La6SbAs3Se2 (C2)

This crystal was modelled from Y3Sb2Se (Immm) by replacing 75% of the Sb by As in an ordered pattern, then replacing Y by La.

Method
r2SCAN: meta-GGA DFT (our DFT code), gave the structure
HSE06: hybrid DFT (our DFT code), relaxed for itself
PBEsol: plane-wave DFT (our DFT code), relaxed for itself

Computing times, on virtual CPUs of a shared AMD EPYC server
Method | k-points | One run
r2SCAN (our DFT code) | 5×5×4 | 3.2 min on 1 CPU
PBEsol (our DFT code) | 5×5×4 | 2.1 min on 1 CPU
r2SCAN+SOC (our DFT code) | 5×5×4 | 2.3 min on 4 CPUs
HSE06 (our DFT code) | 5×5×4 | 96 s on 8 CPUs
One run is the wall time to compute the 12-atom cell from scratch, at fixed geometry with those k-points, plus any analysis of its bands, orbitals and charges, which differs between methods.

HSE06 tends to make a metal's bands too wide and its moments too large, so a GGA is often nearer to measurement. The density of states is a broadened average over interpolated bands, and can be 20% or more from the value at the Fermi level itself.

Structure
data_La6SbAs3Se2
_symmetry_space_group_name_H-M 'C2'
_symmetry_Int_Tables_number 5
_cell_length_a 7.631
_cell_length_b 13.224
_cell_length_c 7.624
_cell_angle_alpha 90
_cell_angle_beta 109.4
_cell_angle_gamma 90
loop_
_atom_site_label
_atom_site_fract_x
_atom_site_fract_y
_atom_site_fract_z
Se1 0 0.2475 0.5
Se2 0 0.7503 0
La1 0.2569 0.2548 0.2552
La2 0.2422 0.5781 0.2551
La3 0.2428 0.4168 0.7444
As1 0 0.9181 0.5
As2 0 0.4155 0
As3 0 0.5843 0.5
Sb1 0 0.0848 0

Stability
At 0 K, r2SCAN finds no imaginary vibration at the zone centre.

Properties
Property | Method and value
Formation energy (eV/atom) | r2SCAN gives −1.971, HSE06 gives −1.941, PBEsol gives −1.687
Volume per atom (Å³) | r2SCAN gives 30.24, HSE06 gives 29.90, PBEsol gives 28.95
Bulk modulus (GPa) | PBEsol gives 71
Density of states within 0.4 eV of E_F (states/eV per atom) | r2SCAN gives 0.35, HSE06 gives 0.28, PBEsol gives 0.36

It has no band gap in r2SCAN. It has none in HSE06 either. VdW-DF2 in the program VASP disagrees on the density of states within 0.4 eV of E_F, giving 0.50 states/eV per atom. LDA in the program GPAW has no result, as it didn't converge within the allowed steps.